Orthorhombic WHf3Si4 from first principles

This crystal was derived from WTi3Si4 (Pmm2; itself made from TiSi by substitution) by replacing Ti by Hf.

Method
The geometry is from PBE (VASP, 450 eV cutoff) under symmetry constraints. Single-point runs followed with LAK (VASP).

Computing times, on virtual CPUs of a shared server
Method | k-points | One run
PBE (VASP) | 13×5×8 | 3.7 min on 1 CPU
LAK (VASP) | 13×5×8 | 5.6 min on 2 CPUs
One run is the wall time to compute the 8-atom cell from scratch, at fixed geometry with those k-points, plus any analysis of its bands, orbitals and charges, which differs between methods.

A machine-learned potential finds that this structure, once disturbed, distorts and gains at least 51 meV per atom. The density of states is a broadened average over interpolated bands, and can be 20% or more from the value at the Fermi level itself.

Structure
The crystal is orthorhombic (Pmm2). Its primitive cell in POSCAR format:
WHf3Si4
1.0
0 0 -3.1598
0 8.3703 0
5.1958 0 0
Si Hf W
4 3 1
Direct
0 0.7348 0.6067
0 0.2652 0.6067
0.5 0.2543 0.1465
0.5 0.7457 0.1465
0 0.5 0.9721
0.5 0 0.4801
0 0 0.9741
0.5 0.5 0.4735

Properties
Property | Method and value
Formation energy (eV/atom) | PBE gives −0.285
Volume per atom (Å³) | PBE gives 17.18
Density of states at E_F (states/eV per atom) | PBE gives 0.52, LAK gives 0.43

It has no band gap in PBE, and the states at the Fermi level are mainly Hf d and W d. The machine-learned potential PET-MAD-S 1.6 has no result, as it relaxes the crystal to another structure.